Monoclinic Au7Al3 from first principles

This crystal was built from Ag7Al3 (C2/m) by replacing Ag by Au.

VASP relaxed the cell in r2SCAN, with PBE PAW potentials (Al, Au), a 520 eV cutoff, Gaussian smearing of 0.1 eV. A copy was also relaxed with PBEsol (VASP) and the machine-learned potential PET-MAD-S 1.6.

Computing times, on virtual CPUs of a shared AMD EPYC server
Method | k-points | One run
r2SCAN (VASP) | 8×8×6 | not given
r2SCAN (GPAW) | 8×8×6 | 11 min on 8 CPUs
PBEsol (VASP) | 8×8×6 | not given
MS1 (VASP) | 8×8×6 | not given
PET-MAD-S 1.6 | n/a | under 1 s on 1 CPU
One run is the wall time to compute the 10-atom cell from scratch, at fixed geometry with those k-points, plus any analysis of its bands, orbitals and charges, which differs between methods.

The density of states is a broadened average over interpolated bands, and can be 20% or more from the value at the Fermi level itself.

Monoclinic, C2/m (No. 12), with a = 14.261 Å, b = 4.209 Å, c = 5.758 Å, β = 93.1°
Al 2c (0, 0, 1/2), 4i (0.1859, 0, 0.093)
Au 2a (0, 0, 0), 4i (0.1847, 0, 0.534), 4i (0.3624, 0, 0.147), 4i (0.5696, 0, 0.319)

Property | Method and value
Formation energy (eV/atom) | r2SCAN gives −0.265, PBEsol gives −0.288, PET-MAD-S 1.6 gives −0.246
Volume per atom (Å³) | r2SCAN gives 17.25, PBEsol gives 16.49, PET-MAD-S 1.6 gives 17.33
Bulk modulus (GPa) | PET-MAD-S 1.6 gives 100
Density of states at E_F (states/eV per atom) | r2SCAN gives 0.22, PBEsol gives 0.24

It has no band gap in r2SCAN, and the states at the Fermi level are mainly Au d and Au p. The force field EAM has no result, as it relaxes the crystal to another structure.

At 0 K, PET-MAD-S 1.6 finds no imaginary vibration in a supercell of 80 atoms.